Relaxed structures: SrMnTiSe4

Biaxial strain was applied to SrMnTiSe4 in the (001) plane. Positive strain is tensile. Indices refer to the conventional cell of the ordered crystal (Imma). The atoms and the rest of the lattice relaxed, so that the only stress is the imposed one.

SrMnTiSe4 (Imma), -3% biaxial strain in the (001) plane, spin-polarized, relaxed in PBEsol (VASP):
{"group": "Imma", "cell": {"a": 7.466, "b": 7.672, "c": 11.846}, "sites": [["Mn", "4e", 0, 0.25, 0.6151], ["Se", "8h", 0, 0.011, 0.2527], ["Se", "8i", 0.2155, 0.25, 0.4613], ["Sr", "4a", 0, 0, 0], ["Ti", "4c", 0.25, 0.25, 0.25]]}

SrMnTiSe4 (Imma), -1.5% biaxial strain in the (001) plane, spin-polarized, relaxed in PBEsol (VASP):
{"group": "Imma", "cell": {"a": 7.581, "b": 7.791, "c": 11.677}, "sites": [["Mn", "4e", 0, 0.25, 0.6173], ["Se", "8h", 0, 0.0163, 0.2555], ["Se", "8i", 0.2188, 0.25, 0.4651], ["Sr", "4a", 0, 0, 0], ["Ti", "4c", 0.25, 0.25, 0.25]]}

SrMnTiSe4 (Imma), +1.5% biaxial strain in the (001) plane, spin-polarized, relaxed in PBEsol (VASP):
{"group": "Imma", "cell": {"a": 7.812, "b": 8.028, "c": 11.336}, "sites": [["Mn", "4e", 0, 0.25, 0.6213], ["Se", "8h", 0, 0.026, 0.2615], ["Se", "8i", 0.2259, 0.25, 0.4727], ["Sr", "4a", 0, 0, 0], ["Ti", "4c", 0.25, 0.25, 0.25]]}

SrMnTiSe4 (Imma), +3% biaxial strain in the (001) plane, spin-polarized, relaxed in PBEsol (VASP):
{"group": "Imma", "cell": {"a": 7.927, "b": 8.146, "c": 11.163}, "sites": [["Mn", "4e", 0, 0.25, 0.3771], ["Se", "8h", 0, 0.0305, 0.7354], ["Se", "8i", 0.2298, 0.25, 0.5234], ["Sr", "4a", 0, 0, 0], ["Ti", "4d", 0.25, 0.25, 0.75]]}

SrMnTiSe4 (Imma), +3% biaxial strain in the (001) plane, other dimensions held, spin-polarized, relaxed in PBEsol (VASP):
{"group": "Imma", "cell": {"a": 7.927, "b": 8.146, "c": 11.508}, "sites": [["Mn", "4e", 0, 0.25, 0.6169], ["Se", "8h", 0, 0.0282, 0.261], ["Se", "8i", 0.228, 0.25, 0.4708], ["Sr", "4a", 0, 0, 0], ["Ti", "4c", 0.25, 0.25, 0.25]]}
